Computed properties of Ba2SrAs2 (P-3m1)

Ba2SrAs2 was modelled from Sr3As2 (P-3m1) by replacing 66.7% of the Sr by Ba in an ordered pattern.

PBEsol: plane-wave DFT (Quantum ESPRESSO), gave the structure
HSE06: hybrid DFT (our DFT code), relaxed for itself
MACE-MPA-0: machine-learned potential, relaxed for itself
r2SCAN: meta-GGA DFT (our DFT code), relaxed for itself

Computing times, on virtual CPUs of a shared AMD EPYC server
Method | k-points | One run
PBEsol (Quantum ESPRESSO) | 6×6×4 | not given
r2SCAN (our DFT code) | 6×6×4 | 15 s on 1 CPU
HSE06 (our DFT code) | 4×4×3 | 44 s on 1 CPU
RPA@r2SCAN (VASP) | n/a | not given
MACE-MPA-0 | n/a | under 1 s on 1 CPU
One run is the wall time to compute the 5-atom cell from scratch, at fixed geometry with those k-points, plus any analysis of its bands, orbitals and charges, which differs between methods. Semilocal runs correct the energies, forces and stresses of HSE06 (our DFT code) for a coarse k-mesh, and a single run's time leaves them out. The RPA's time for a cell covers about twenty starts of its program, on the primitive cell and several k-meshes, which count as one run.

The HSE06 k-mesh is coarse, which can put its gap about 0.05 eV off.

The crystal is trigonal (P-3m1). Its primitive cell in extended XYZ format, in Å:
5
Lattice="5.4126 0 0 -2.7063 4.6875 0 0 0 6.9218" pbc="T T T"
As 0 3.125 5.516
As 2.706 1.562 1.406
Sr 0 0 0
Ba 0 3.125 2.091
Ba 2.706 1.562 4.831

At 0 K, PBEsol finds no imaginary vibration at the zone centre, though MACE-MPA-0 finds a vibration that is very soft or unstable. Its PBEsol energy of mixing from Sr3As2 and Ba3As2 in the P-3m1 structure is +27 meV/atom. The RPA's numerical error is about 5 meV per atom in a crystal with a clear gap and 15 in one without, or at times three times that, so it doesn't resolve smaller differences. In RPA@r2SCAN (VASP), at the PBEsol geometry and so with some strain energy, this crystal's formation energy from the elements is −1.223 eV/atom, and its energy of mixing from Sr3As2 and Ba3As2 in the P-3m1 structure is 32.7 meV/atom.

Property | PBEsol | HSE06 | MACE-MPA-0 | r2SCAN
Band gap (eV) | 0.28 | 0.95 | n/a | 0.71
Formation energy (eV/atom) | −1.060 | −1.208 | −1.043 | −1.290
Volume per atom (Å³) | 35.12 | 36.52 | 37.11 | 36.61
Bulk modulus (GPa) | 34 | n/a | 26 | 33
Harmonic-mean electron mass (m_e) | n/a | 0.405 | n/a | 0.419
Harmonic-mean hole mass (m_e) | n/a | 0.38 | n/a | 0.42
Shear modulus (GPa) | 13 | n/a | 10 | 13
Debye temperature from elasticity (K) | 170 | n/a | 145 | 167